Computed properties of SrSnSe2Te (R3m)

This crystal was modelled from PbSnSe2Te (R3m; itself made from Sb2Se2Te by substitution) by replacing Pb by Sr.

We optimised the atoms and lattice with plane-wave rVV10 in the DFT code, keeping the symmetry.

Computing times, on virtual CPUs of a shared Intel Xeon (Granite Rapids) server
Method | k-points | One run
rVV10 | 11×11×11 | 3.4 min on 1 CPU
One run is the wall time to compute the 5-atom cell from scratch, at fixed geometry with those k-points, plus any analysis of its bands, orbitals and charges, which differs between methods.

A machine-learned potential finds that this structure, once disturbed, distorts and gains at least 82 meV per atom. The geometry comes from the rVV10 functional, which tends to make lattice constants too large, by up to about 3%.

The crystal is trigonal, R3m (No. 160, hexagonal axes), with a = 4.376 Å, c = 28.053 Å. Its sites are Se 3a (0, 0, 0.9913), 3a (0, 0, 0.7883); Sn 3a (0, 0, 0.5931); Te 3a (0, 0, 0.2027); Sr 3a (0, 0, 0.3955). Sr has 6 Se at 3.03 to 3.22 Å; Sn has 3 Se at 3.11 and 3 Te at 2.99 Å.

Method | Formation energy (eV/atom) | Volume per atom (Å³)
rVV10 | −0.776 | 31.02

It has no band gap in rVV10.